Relaxed structures: BaPbF6

In BaPbF6, every Pb atom was replaced by Si, Ti or W. Each began in the structure of BaPbF6, and the atoms and the lattice relaxed within its symmetry.

BaPbF6 (R-3m), relaxed in r2SCAN+SOC (our DFT code):
{"group": "R-3m", "cell": {"a": 7.608, "c": 7.586}, "sites": [["Ba", "3a", 0, 0, 0], ["F", "18h", 0.0909, 0.5455, 0.3406], ["Pb", "3b", 0, 0, 0.5]]}

BaPbF6 (R-3m), relaxed in TM (VASP):
{"group": "R-3m", "cell": {"a": 7.566, "c": 7.563}, "sites": [["Ba", "3a", 0, 0, 0], ["F", "18h", 0.0887, 0.5444, 0.345], ["Pb", "3b", 0, 0, 0.5]]}

BaPbF6 (R-3m), relaxed in optB88-vdW (CP2K):
{"group": "R-3m", "cell": {"a": 7.677, "c": 7.682}, "sites": [["Ba", "3a", 0, 0, 0], ["F", "18h", 0.0908, 0.5454, 0.3445], ["Pb", "3b", 0, 0, 0.5]]}

BaSiF6 (R-3m), relaxed in r2SCAN+SOC (our DFT code):
{"group": "R-3m", "cell": {"a": 7.199, "c": 6.981}, "sites": [["Ba", "3a", 0, 0, 0], ["F", "18h", 0.1099, 0.2197, 0.643], ["Si", "3b", 0, 0, 0.5]]}

BaSiF6 (R-3m), relaxed in TM (VASP):
{"group": "R-3m", "cell": {"a": 7.158, "c": 6.931}, "sites": [["Ba", "3a", 0, 0, 0], ["F", "18h", 0.1107, 0.5553, 0.312], ["Si", "3b", 0, 0, 0.5]]}

BaSiF6 (R-3m), relaxed in optB88-vdW (CP2K):
{"group": "R-3m", "cell": {"a": 7.248, "c": 7.079}, "sites": [["Ba", "3a", 0, 0, 0], ["F", "18h", 0.1103, 0.2206, 0.6428], ["Si", "3b", 0, 0, 0.5]]}

BaTiF6 (R-3m), relaxed in r2SCAN+SOC (our DFT code):
{"group": "R-3m", "cell": {"a": 7.407, "c": 7.224}, "sites": [["Ba", "3a", 0, 0, 0], ["F", "18h", 0.1007, 0.5503, 0.3229], ["Ti", "3b", 0, 0, 0.5]]}

BaTiF6 (R-3m), relaxed in TM (VASP):
{"group": "R-3m", "cell": {"a": 7.367, "c": 7.175}, "sites": [["Ba", "3a", 0, 0, 0], ["F", "18h", 0.0978, 0.5489, 0.3256], ["Ti", "3b", 0, 0, 0.5]]}

BaTiF6 (R-3m), relaxed in optB88-vdW (CP2K):
{"group": "R-3m", "cell": {"a": 7.467, "c": 7.306}, "sites": [["Ba", "3a", 0, 0, 0], ["F", "18h", 0.1004, 0.5502, 0.3219], ["Ti", "3b", 0, 0, 0.5]]}

BaWF6 (R-3m), relaxed in PBEsol (our DFT code) (doubtful: it relaxed to a cell whose proportions differ from the given one's by over 8%):
{"group": "R-3m", "cell": {"a": 7.507, "c": 7.269}, "sites": [["Ba", "3a", 0, 0, 0], ["F", "18h", 0.0923, 0.5461, 0.3289], ["W", "3b", 0, 0, 0.5]]}

BaWF6 (R-3m), relaxed in r2SCAN+SOC (our DFT code) (doubtful: a missing or small moment may come from starting with too little spin, or none):
{"group": "R-3m", "cell": {"a": 7.701, "c": 6.963}, "sites": [["Ba", "3a", 0, 0, 0], ["F", "18h", 0.0816, 0.5408, 0.3105], ["W", "3b", 0, 0, 0.5]]}

BaWF6 (R-3m), relaxed in TM (VASP) (doubtful: a missing or small moment may come from starting with too little spin, or none):
{"group": "R-3m", "cell": {"a": 7.664, "c": 6.896}, "sites": [["Ba", "3a", 0, 0, 0], ["F", "18h", 0.0794, 0.5397, 0.3156], ["W", "3b", 0, 0, 0.5]]}

BaWF6 (R-3m), relaxed in optB88-vdW (CP2K) (doubtful: it relaxed to a cell whose proportions differ from the given one's by over 8%):
{"group": "R-3m", "cell": {"a": 7.527, "c": 7.445}, "sites": [["Ba", "3a", 0, 0, 0], ["F", "18h", 0.0968, 0.5484, 0.3326], ["W", "3b", 0, 0, 0.5]]}

BaWF6 (R-3m), held on the lattice of BaPbF6, relaxed in r2SCAN (our DFT code) (doubtful: a missing or small moment may come from starting with too little spin, or none):
{"group": "R-3m", "cell": {"a": 7.609, "c": 7.59}, "sites": [["Ba", "3a", 0, 0, 0], ["F", "18h", 0.0753, 0.5376, 0.294], ["W", "3b", 0, 0, 0.5]]}

BaWF6 (R-3m), held on the lattice of BaPbF6, relaxed in PBEsol (our DFT code) (doubtful: a missing or small moment may come from starting with too little spin, or none):
{"group": "R-3m", "cell": {"a": 7.594, "c": 7.563}, "sites": [["Ba", "3a", 0, 0, 0], ["F", "18h", 0.0975, 0.5488, 0.3272], ["W", "3b", 0, 0, 0.5]]}

BaWF6 (R-3m), held on the lattice of BaPbF6, relaxed in r2SCAN+SOC (our DFT code) (doubtful: a missing or small moment may come from starting with too little spin, or none):
{"group": "R-3m", "cell": {"a": 7.608, "c": 7.586}, "sites": [["Ba", "3a", 0, 0, 0], ["F", "18h", 0.1005, 0.5502, 0.3304], ["W", "3b", 0, 0, 0.5]]}

BaWF6 (R-3m), held on the lattice of BaPbF6, relaxed in TM (VASP) (doubtful: a missing or small moment may come from starting with too little spin, or none):
{"group": "R-3m", "cell": {"a": 7.567, "c": 7.562}, "sites": [["Ba", "3a", 0, 0, 0], ["F", "18h", 0.0963, 0.5482, 0.3317], ["W", "3b", 0, 0, 0.5]]}

BaWF6 (R-3m), held on the lattice of BaPbF6, relaxed in optB88-vdW (CP2K) (doubtful: a missing or small moment may come from starting with too little spin, or none):
{"group": "R-3m", "cell": {"a": 7.675, "c": 7.685}, "sites": [["Ba", "3a", 0, 0, 0], ["F", "18h", 0.0974, 0.5487, 0.3247], ["W", "3b", 0, 0, 0.5]]}
